Computed properties of Cd2Zn3S2Te3 (R3m)

The starting structure is that of ZnTe (F-43m), with 2/5 of the Zn replaced by Cd and 2/5 of the Te replaced by S in one ordered arrangement.

Method
VASP relaxed the cell in HSE06, with PBE PAW potentials (S, Zn, Cd, Te_GW), a 450 eV cutoff, Gaussian smearing of 0.02 eV, 25% exact exchange screened at 0.2 1/Å, and energies, forces and stresses corrected to twice the k-points along each axis by r2SCAN's change. A copy was also relaxed with r2SCAN (VASP).

Computing times, on virtual CPUs of a shared Intel Xeon server
Method | k-points | One run
HSE06 (VASP) | 3×3×3 | 5.1 min on 12 CPUs
r2SCAN (VASP) | 6×6×6 | 4 min on 4 CPUs
MVS (VASP) | 6×6×6 | 2.8 min on 6 CPUs
One run is the wall time to compute the 10-atom cell from scratch, at fixed geometry with those k-points, plus any analysis of its bands, orbitals and charges, which differs between methods. Semilocal runs correct the energies, forces and stresses of HSE06 (VASP) for a coarse k-mesh, and a single run's time leaves them out.

Spin-orbit coupling is left out of the properties listed below, though the crystal holds Te. The formation energy's elemental references include the S8 molecule. The HSE06 k-mesh is coarse, which can put its gap about 0.1 eV off.

Properties
Band gap (eV): HSE06 gives 0.98, r2SCAN gives 0.49
Formation energy (eV/atom): HSE06 gives −0.631, r2SCAN gives −0.621
Volume per atom (Å³): HSE06 gives 27.52, r2SCAN gives 27.27
Harmonic-mean electron mass (m_e): r2SCAN gives 0.130

In HSE06 the gap is direct; the valence edge is mainly Te p. LDA in the program Quantum ESPRESSO disagrees on the band gap, giving 0.00 eV. PBEsol in the program VASP disagrees on the band gap, giving 0.03 eV.

Stability
At 0 K, the machine-learned potential PET-OMat-S+D3(BJ) finds a vibration that is very soft or unstable.

Structure
The crystal is trigonal (R3m). Its primitive cell in fractional coordinates:
a, b, c = 4.262, 4.262, 17.669 Å; α, β, γ = 96.93°, 96.93°, 60°
S 0.5476 0.5476 0.6427
S 0.1505 0.1505 0.4515
Zn 0.8925 0.8925 0.6775
Zn 0.106 0.106 0.3179
Zn 0.7043 0.7043 0.1129
Cd 0.2997 0.2997 0.8991
Cd 0.4989 0.4989 0.4967
Te 0.9428 0.9428 0.8285
Te 0.7547 0.7547 0.264
Te 0.3531 0.3531 0.0593